Relaxed structures: PtGe2

Films of PtGe2 with (110) faces were cut to different thicknesses. Each has the bulk's composition, and bare surfaces. The in-plane lattice was held at the bulk's, and all atoms relaxed.

PtGe2 (Pnnm), relaxed in r2SCAN:
{"group": "Pnnm", "cell": {"a": 5.762, "b": 6.218, "c": 2.97}, "sites": [["Ge", "4g", 0.1687, 0.3736, 0], ["Pt", "2a", 0, 0, 0]]}

The (110) surface of PtGe2 (Pnnm), 4.2 Å film, relaxed in r2SCAN:
6
Lattice="2.9693 0 0 0 8.4775 0 0 0 16.9015" pbc="T T F"
Ge 0 2.16 7.275
Ge 1.485 6.398 7.275
Pt 1.485 0.306 8.451
Pt 0 4.545 8.451
Ge 1.485 2.692 9.626
Ge 0 6.931 9.626

The (110) surface of PtGe2 (Pnnm), 4.2 Å film, relaxed in PBEsol:
6
Lattice="2.9197 0 0 0 8.4795 0 0 0 16.9015" pbc="T T F"
Ge 0 2.176 7.268
Ge 1.46 6.416 7.268
Pt 1.46 0.307 8.451
Pt 0 4.546 8.451
Ge 1.46 2.677 9.633
Ge 0 6.917 9.633

The (110) surface of PtGe2 (Pnnm), 8.5 Å film, relaxed in r2SCAN:
12
Lattice="2.9693 0 0 0 8.4775 0 0 0 21.1307" pbc="T T F"
Ge 0 1.964 7.076
Ge 1.485 6.398 7.757
Pt 0 4.467 8.427
Pt 1.485 0.293 8.48
Ge 1.485 2.666 9.345
Ge 0 8.039 10.409
Ge 0 5.597 10.721
Ge 1.485 2.492 11.786
Pt 0 0.691 12.704
Pt 1.485 4.865 12.65
Ge 1.485 7.237 13.373
Ge 0 3.194 14.054

The (110) surface of PtGe2 (Pnnm), 8.5 Å film, relaxed in PBEsol:
12
Lattice="2.9197 0 0 0 8.4795 0 0 0 21.1307" pbc="T T F"
Ge 0 2.007 7.04
Ge 1.46 6.423 7.776
Pt 0 4.462 8.4
Pt 1.46 0.305 8.478
Ge 1.46 2.653 9.346
Ge 0 8.048 10.432
Ge 0 5.591 10.699
Ge 1.46 2.506 11.785
Pt 0 0.698 12.731
Pt 1.46 4.854 12.653
Ge 1.46 7.216 13.355
Ge 0 3.152 14.09

The (110) surface of PtGe2 (Pnnm), 12.7 Å film, relaxed in r2SCAN:
18
Lattice="2.9693 0 0 0 8.4775 0 0 0 25.3599" pbc="T T F"
Ge 0 2.018 7.164
Ge 1.485 6.359 7.771
Pt 1.485 0.259 8.467
Pt 0 4.419 8.472
Ge 1.485 2.614 9.451
Ge 0 8.028 10.384
Ge 0 5.565 10.735
Ge 1.485 2.494 11.903
Pt 0 0.613 12.68
Pt 1.485 4.852 12.68
Ge 1.485 7.209 13.457
Ge 0 4.138 14.624
Ge 0 1.675 14.976
Ge 1.485 7.089 15.909
Pt 1.485 0.967 16.893
Pt 0 5.284 16.888
Ge 1.485 3.344 17.589
Ge 0 7.686 18.195

The (110) surface of PtGe2 (Pnnm), 16.9 Å film, relaxed in r2SCAN:
24
Lattice="2.9693 0 0 0 8.4775 0 0 0 29.5892" pbc="T T F"
Ge 0 1.985 7.172
Ge 1.485 6.325 7.782
Pt 1.485 0.23 8.47
Pt 0 4.381 8.468
Ge 1.485 2.583 9.468
Ge 0 7.994 10.395
Ge 0 5.544 10.73
Ge 1.485 2.455 11.928
Pt 0 0.57 12.69
Pt 1.485 4.826 12.677
Ge 1.485 7.174 13.557
Ge 0 4.14 14.617
Ge 0 1.631 14.972
Ge 1.485 7.074 16.032
Pt 1.485 0.945 16.912
Pt 0 5.201 16.899
Ge 1.485 3.316 17.661
Ge 0 0.227 18.859
Ge 0 6.255 19.194
Ge 1.485 3.188 20.121
Pt 0 1.39 21.121
Pt 1.485 5.541 21.12
Ge 1.485 7.923 21.807
Ge 0 3.786 22.418

The (110) surface of PtGe2 (Pnnm), 16.9 Å film, relaxed in PBEsol:
24
Lattice="2.9197 0 0 0 8.4795 0 0 0 29.5892" pbc="T T F"
Ge 0 2.058 7.131
Ge 1.46 6.38 7.785
Pt 0 4.41 8.449
Pt 1.46 0.277 8.453
Ge 1.46 2.6 9.478
Ge 0 8.028 10.397
Ge 0 5.569 10.706
Ge 1.46 2.484 11.941
Pt 0 0.575 12.686
Pt 1.46 4.84 12.674
Ge 1.46 7.167 13.557
Ge 0 4.144 14.632
Ge 0 1.629 14.958
Ge 1.46 7.085 16.032
Pt 1.46 0.932 16.915
Pt 0 5.198 16.903
Ge 1.46 3.289 17.648
Ge 0 0.204 18.883
Ge 0 6.224 19.192
Ge 1.46 3.172 20.111
Pt 0 1.363 21.141
Pt 1.46 5.495 21.136
Ge 1.46 7.872 21.804
Ge 0 3.715 22.458
